Computed properties of AlInSe4 (C2/m)

This crystal was derived from InSe2 (C2/m) by replacing 50% of the In by Al in an ordered pattern.

Our DFT code relaxed the cell in r2SCAN+D3(BJ), with our DFT code's soft PAW datasets, plane waves to 500 eV, Gaussian smearing of 0.02 eV. That geometry also served for the hybrid HSE06+D3(BJ) (VASP). A copy was also relaxed with rVV10 (our DFT code).

Computing times, on virtual CPUs of a shared Intel Xeon server
Method | k-points | One run
r2SCAN+D3(BJ) (our DFT code) | 7×4×7 | 3.9 min on 2 CPUs
rVV10 (our DFT code) | 7×4×7 | 2.9 min on 2 CPUs
r2SCAN+rVV10 (our DFT code) | 7×4×7 | 3.1 min on 2 CPUs
HSE06+D3(BJ) (VASP) | 4×2×4 | not given
One run is the wall time to compute the 12-atom cell from scratch, at fixed geometry with those k-points, plus any analysis of its bands, orbitals and charges, which differs between methods.

A machine-learned potential finds that this structure, once disturbed, distorts and gains at least 8 meV per atom.

The crystal is monoclinic (C2/m). Its primitive cell in extended XYZ format, in Å:
12
Lattice="0 3.7714 0 7.0219 0 -0.1051 -2.1784 -1.8857 -10.9674" pbc="T T T"
Se 5.748 1.886 -1.611
Se 2.536 0 -1.654
Se 2.607 1.886 -9.514
Se -1.204 0 -9.366
Se 0.131 1.886 -6.568
Se 3.73 0 -6.664
Se 1.201 1.886 -4.452
Se 4.624 0 -4.461
Al 4.695 1.886 -8.212
Al 3.66 1.886 -2.913
In 1.21 0 -8.26
In 0.122 0 -2.76

Property | r2SCAN+D3(BJ) | HSE06+D3(BJ) | rVV10
Band gap (eV) | 0.62 | 1.09 | 0.16
Formation energy (eV/atom) | −0.610 | n/a | −0.453
Volume per atom (Å³) | 24.28 | n/a | 25.30
Harmonic-mean electron mass (m_e) | 0.719 | n/a | n/a
Harmonic-mean hole mass (m_e) | 0.60 | n/a | n/a

In r2SCAN+D3(BJ) the gap is indirect; the valence edge is mainly Se p. The hybrid DD-r2SCANH in our DFT code has no result, as it needs a permittivity, and no sound one was reached.

At 0 K, r2SCAN+D3(BJ) finds it unstable, with imaginary vibration at the zone centre (down to 34i cm⁻¹).